Relaxed structures: Ca2ZnNSb

Biaxial strain was applied to Ca2ZnNSb in the (100) plane. Positive strain is tensile. Indices refer to the conventional cell of the ordered crystal (P21/m). The atoms and the rest of the lattice relaxed, so that the only stress is the imposed one.

Ca2ZnNSb (P21/m), relaxed in HSE06 (VASP):
{"group": "P2_1/m", "cell": {"a": 6.953, "b": 4.025, "c": 8.289, "beta": 107.96}, "sites": [["Ca", "2e", 0.1804, 0.75, 0.3619], ["Ca", "2e", 0.1817, 0.75, 0.9672], ["N", "2e", 0.1613, 0.25, 0.1672], ["Sb", "2e", 0.3075, 0.25, 0.696], ["Zn", "2e", 0.4499, 0.25, 0.2403]]}

Ca2ZnNSb (P21/m), relaxed in r2SCAN (VASP):
{"group": "P2_1/m", "cell": {"a": 6.906, "b": 4.03, "c": 8.295, "beta": 108.07}, "sites": [["Ca", "2e", 0.184, 0.75, 0.3626], ["Ca", "2e", 0.1848, 0.75, 0.9682], ["N", "2e", 0.1614, 0.25, 0.1669], ["Sb", "2e", 0.3076, 0.25, 0.6962], ["Zn", "2e", 0.4508, 0.25, 0.2398]]}

Ca2ZnNSb (P21/m), relaxed in optB88-vdW (SIESTA):
{"group": "P2_1/m", "cell": {"a": 6.968, "b": 4.031, "c": 8.234, "beta": 107.78}, "sites": [["Ca", "2e", 0.1812, 0.75, 0.9647], ["Ca", "2e", 0.1851, 0.75, 0.3631], ["N", "2e", 0.1616, 0.25, 0.1659], ["Sb", "2e", 0.2971, 0.25, 0.6925], ["Zn", "2e", 0.452, 0.25, 0.2374]]}

Ca2ZnNSb (P21/m), -1% biaxial strain in the (100) plane, relaxed in HSE06 (VASP):
{"group": "P2_1/m", "cell": {"a": 6.986, "b": 3.985, "c": 8.207, "beta": 107.63}, "sites": [["Ca", "2e", 0.1787, 0.75, 0.3632], ["Ca", "2e", 0.1808, 0.75, 0.9666], ["N", "2e", 0.1615, 0.25, 0.1672], ["Sb", "2e", 0.3082, 0.25, 0.6964], ["Zn", "2e", 0.4485, 0.25, 0.2405]]}

Ca2ZnNSb (P21/m), -1% biaxial strain in the (100) plane, relaxed in PBEsol (VASP):
{"group": "P2_1/m", "cell": {"a": 6.883, "b": 3.956, "c": 8.1, "beta": 107.6}, "sites": [["Ca", "2e", 0.1812, 0.75, 0.3642], ["Ca", "2e", 0.1843, 0.75, 0.9673], ["N", "2e", 0.1595, 0.25, 0.1671], ["Sb", "2e", 0.3069, 0.25, 0.6956], ["Zn", "2e", 0.4485, 0.25, 0.2416]]}

Ca2ZnNSb (P21/m), -1% biaxial strain in the (100) plane, relaxed in r2SCAN (VASP):
{"group": "P2_1/m", "cell": {"a": 6.938, "b": 3.99, "c": 8.213, "beta": 107.75}, "sites": [["Ca", "2e", 0.1825, 0.75, 0.3639], ["Ca", "2e", 0.1837, 0.75, 0.9675], ["N", "2e", 0.1617, 0.25, 0.167], ["Sb", "2e", 0.3082, 0.25, 0.6968], ["Zn", "2e", 0.4495, 0.25, 0.2397]]}

Ca2ZnNSb (P21/m), -1% biaxial strain in the (100) plane, relaxed in optB88-vdW (SIESTA):
{"group": "P2_1/m", "cell": {"a": 7.0, "b": 3.991, "c": 8.152, "beta": 107.47}, "sites": [["Ca", "2e", 0.1802, 0.75, 0.9642], ["Ca", "2e", 0.1832, 0.75, 0.3644], ["N", "2e", 0.1618, 0.25, 0.1661], ["Sb", "2e", 0.298, 0.25, 0.6934], ["Zn", "2e", 0.4507, 0.25, 0.2375]]}

Ca2ZnNSb (P21/m), -0.5% biaxial strain in the (100) plane, relaxed in HSE06 (VASP):
{"group": "P2_1/m", "cell": {"a": 6.969, "b": 4.005, "c": 8.248, "beta": 107.8}, "sites": [["Ca", "2e", 0.1795, 0.75, 0.3626], ["Ca", "2e", 0.1813, 0.75, 0.9669], ["N", "2e", 0.1614, 0.25, 0.1672], ["Sb", "2e", 0.3079, 0.25, 0.6963], ["Zn", "2e", 0.4491, 0.25, 0.2405]]}

Ca2ZnNSb (P21/m), -0.5% biaxial strain in the (100) plane, relaxed in PBEsol (VASP):
{"group": "P2_1/m", "cell": {"a": 6.866, "b": 3.976, "c": 8.141, "beta": 107.77}, "sites": [["Ca", "2e", 0.1823, 0.75, 0.3636], ["Ca", "2e", 0.1847, 0.75, 0.9676], ["N", "2e", 0.1596, 0.25, 0.1671], ["Sb", "2e", 0.3063, 0.25, 0.6953], ["Zn", "2e", 0.4494, 0.25, 0.2415]]}

Ca2ZnNSb (P21/m), -0.5% biaxial strain in the (100) plane, relaxed in r2SCAN (VASP):
{"group": "P2_1/m", "cell": {"a": 6.923, "b": 4.01, "c": 8.254, "beta": 107.91}, "sites": [["Ca", "2e", 0.1835, 0.75, 0.3632], ["Ca", "2e", 0.1841, 0.75, 0.9677], ["N", "2e", 0.1617, 0.25, 0.1669], ["Sb", "2e", 0.3078, 0.25, 0.6965], ["Zn", "2e", 0.4502, 0.25, 0.2393]]}

Ca2ZnNSb (P21/m), -0.5% biaxial strain in the (100) plane, relaxed in optB88-vdW (SIESTA):
{"group": "P2_1/m", "cell": {"a": 6.984, "b": 4.011, "c": 8.193, "beta": 107.62}, "sites": [["Ca", "2e", 0.1807, 0.75, 0.9644], ["Ca", "2e", 0.1842, 0.75, 0.3637], ["N", "2e", 0.1617, 0.25, 0.166], ["Sb", "2e", 0.2976, 0.25, 0.693], ["Zn", "2e", 0.4513, 0.25, 0.2373]]}

Ca2ZnNSb (P21/m), +0.5% biaxial strain in the (100) plane, relaxed in HSE06 (VASP):
{"group": "P2_1/m", "cell": {"a": 6.935, "b": 4.046, "c": 8.331, "beta": 108.12}, "sites": [["Ca", "2e", 0.1809, 0.75, 0.3612], ["Ca", "2e", 0.1824, 0.75, 0.9677], ["N", "2e", 0.1611, 0.25, 0.1672], ["Sb", "2e", 0.3074, 0.25, 0.6957], ["Zn", "2e", 0.4504, 0.25, 0.2407]]}

Ca2ZnNSb (P21/m), +0.5% biaxial strain in the (100) plane, relaxed in PBEsol (VASP):
{"group": "P2_1/m", "cell": {"a": 6.834, "b": 4.016, "c": 8.223, "beta": 108.12}, "sites": [["Ca", "2e", 0.1847, 0.75, 0.3623], ["Ca", "2e", 0.1856, 0.75, 0.9681], ["N", "2e", 0.1598, 0.25, 0.167], ["Sb", "2e", 0.305, 0.25, 0.6947], ["Zn", "2e", 0.4513, 0.25, 0.2411]]}

Ca2ZnNSb (P21/m), +0.5% biaxial strain in the (100) plane, relaxed in r2SCAN (VASP):
{"group": "P2_1/m", "cell": {"a": 6.889, "b": 4.05, "c": 8.337, "beta": 108.25}, "sites": [["Ca", "2e", 0.1838, 0.75, 0.3619], ["Ca", "2e", 0.1858, 0.75, 0.969], ["N", "2e", 0.161, 0.25, 0.1671], ["Sb", "2e", 0.3074, 0.25, 0.6958], ["Zn", "2e", 0.4513, 0.25, 0.2414]]}

Ca2ZnNSb (P21/m), +0.5% biaxial strain in the (100) plane, relaxed in optB88-vdW (SIESTA):
{"group": "P2_1/m", "cell": {"a": 6.953, "b": 4.051, "c": 8.276, "beta": 107.95}, "sites": [["Ca", "2e", 0.1817, 0.75, 0.965], ["Ca", "2e", 0.186, 0.75, 0.3626], ["N", "2e", 0.1615, 0.25, 0.1659], ["Sb", "2e", 0.2967, 0.25, 0.6922], ["Zn", "2e", 0.4526, 0.25, 0.2373]]}

Ca2ZnNSb (P21/m), +1% biaxial strain in the (100) plane, relaxed in HSE06 (VASP):
{"group": "P2_1/m", "cell": {"a": 6.92, "b": 4.066, "c": 8.372, "beta": 108.28}, "sites": [["Ca", "2e", 0.1817, 0.75, 0.3605], ["Ca", "2e", 0.1828, 0.75, 0.9679], ["N", "2e", 0.161, 0.25, 0.1671], ["Sb", "2e", 0.3071, 0.25, 0.6955], ["Zn", "2e", 0.4511, 0.25, 0.2404]]}

Ca2ZnNSb (P21/m), +1% biaxial strain in the (100) plane, relaxed in PBEsol (VASP):
{"group": "P2_1/m", "cell": {"a": 6.818, "b": 4.036, "c": 8.264, "beta": 108.3}, "sites": [["Ca", "2e", 0.1857, 0.75, 0.3616], ["Ca", "2e", 0.1861, 0.75, 0.9683], ["N", "2e", 0.1598, 0.25, 0.167], ["Sb", "2e", 0.3044, 0.25, 0.6943], ["Zn", "2e", 0.4522, 0.25, 0.2409]]}

Ca2ZnNSb (P21/m), +1% biaxial strain in the (100) plane, relaxed in r2SCAN (VASP):
{"group": "P2_1/m", "cell": {"a": 6.873, "b": 4.07, "c": 8.379, "beta": 108.41}, "sites": [["Ca", "2e", 0.1847, 0.75, 0.3613], ["Ca", "2e", 0.1862, 0.75, 0.9693], ["N", "2e", 0.1609, 0.25, 0.1671], ["Sb", "2e", 0.3071, 0.25, 0.6955], ["Zn", "2e", 0.4521, 0.25, 0.2413]]}

Ca2ZnNSb (P21/m), +1% biaxial strain in the (100) plane, relaxed in optB88-vdW (SIESTA):
{"group": "P2_1/m", "cell": {"a": 6.938, "b": 4.071, "c": 8.317, "beta": 108.11}, "sites": [["Ca", "2e", 0.1823, 0.75, 0.9654], ["Ca", "2e", 0.1867, 0.75, 0.362], ["N", "2e", 0.1613, 0.25, 0.1659], ["Sb", "2e", 0.2964, 0.25, 0.6918], ["Zn", "2e", 0.4531, 0.25, 0.2374]]}

Ca2ZnNSb (P21/m), +1% biaxial strain in the (100) plane, other dimensions held, relaxed in HSE06 (VASP):
{"group": "P2_1/m", "cell": {"a": 6.96, "b": 4.066, "c": 8.372, "beta": 108.13}, "sites": [["Ca", "2e", 0.1811, 0.75, 0.3607], ["Ca", "2e", 0.1816, 0.75, 0.9673], ["N", "2e", 0.1611, 0.25, 0.1671], ["Sb", "2e", 0.3085, 0.25, 0.696], ["Zn", "2e", 0.4499, 0.25, 0.24]]}

Ca2ZnNSb (P21/m), +1% biaxial strain in the (100) plane, other dimensions held, relaxed in PBEsol (VASP):
{"group": "P2_1/m", "cell": {"a": 6.856, "b": 4.036, "c": 8.264, "beta": 108.12}, "sites": [["Ca", "2e", 0.1848, 0.75, 0.3618], ["Ca", "2e", 0.1849, 0.75, 0.9677], ["N", "2e", 0.1598, 0.25, 0.1669], ["Sb", "2e", 0.3062, 0.25, 0.6949], ["Zn", "2e", 0.4508, 0.25, 0.2405]]}

Ca2ZnNSb (P21/m), +1% biaxial strain in the (100) plane, other dimensions held, relaxed in r2SCAN (VASP):
{"group": "P2_1/m", "cell": {"a": 6.913, "b": 4.07, "c": 8.379, "beta": 108.24}, "sites": [["Ca", "2e", 0.1842, 0.75, 0.3614], ["Ca", "2e", 0.1849, 0.75, 0.9685], ["N", "2e", 0.1612, 0.25, 0.1669], ["Sb", "2e", 0.3085, 0.25, 0.6961], ["Zn", "2e", 0.4509, 0.25, 0.2405]]}

Ca2ZnNSb (P21/m), +1% biaxial strain in the (100) plane, other dimensions held, relaxed in optB88-vdW (SIESTA):
{"group": "P2_1/m", "cell": {"a": 6.974, "b": 4.071, "c": 8.317, "beta": 107.95}, "sites": [["Ca", "2e", 0.1811, 0.75, 0.9648], ["Ca", "2e", 0.1861, 0.75, 0.3622], ["N", "2e", 0.1615, 0.25, 0.1658], ["Sb", "2e", 0.2975, 0.25, 0.6923], ["Zn", "2e", 0.4521, 0.25, 0.2369]]}
